Crystal record: CaCu2Al (R-3m)

CaCu2Al was derived from BaCu2Al (R-3m) by replacing Ba by Ca.

Method
PBEsol: plane-wave DFT, gave the structure
HSE06: hybrid DFT, relaxed for itself
SevenNet-l3i5: machine-learned potential, relaxed for itself
r2SCAN: meta-GGA DFT, relaxed for itself

Computing times, on virtual CPUs of a shared AMD EPYC server
Method | k-points | One run
PBEsol | 10×10×10 | 24 s on 1 CPU
r2SCAN | 10×10×10 | 25 s on 1 CPU
HSE06 | 8×8×8 | 44 s on 4 CPUs
HSE12s | 8×8×8 | 34 s on 4 CPUs
SevenNet-l3i5 | n/a | under 1 s on 1 CPU
One run is the wall time to compute the 4-atom cell from scratch, at fixed geometry with those k-points, plus any analysis of its bands, orbitals and charges, which differs between methods.

The Fermi velocity is from interpolated bands, which at times puts it 10 to 20% too low. HSE06 tends to make a metal's bands too wide and its moments too large, so a GGA is often nearer to measurement. The density of states is a broadened average over interpolated bands, and can be 20% or more from the value at the Fermi level itself.

Structure
The crystal is trigonal (R-3m). Its primitive cell in extended XYZ format, in Å:
4
Lattice="2.1029 3.6423 0 -2.1029 3.6423 0 0 -2.4282 4.9159" pbc="T T T"
Al 0 2.428 2.458
Cu 0 0 2.834
Cu 0 4.856 2.082
Ca 0 0 0

Stability
At 0 K, PBEsol finds no imaginary vibration at the zone centre.

Properties
Property | PBEsol | HSE06 | SevenNet-l3i5 | r2SCAN
Formation energy (eV/atom) | −0.243 | −0.256 | −0.242 | −0.278
Volume per atom (Å³) | 18.83 | 19.77 | 19.62 | 19.27
Bulk modulus (GPa) | 61 | 55 | 57 | 62
Density of states at E_F (states/eV per atom) | 0.44 | 0.34 | n/a | 0.40
Shear modulus (GPa) | 35 | 32 | 27 | 35
Debye temperature from elasticity (K) | 354 | 345 | 315 | 355
Highest phonon at Γ (cm⁻¹) | 342 | 319 | 306 | 341
Mean Fermi velocity (10⁵ m/s) | 7.3 | 9.1 | n/a | 7.8

It has no band gap in PBEsol. It has none in HSE06 or HSE12s either.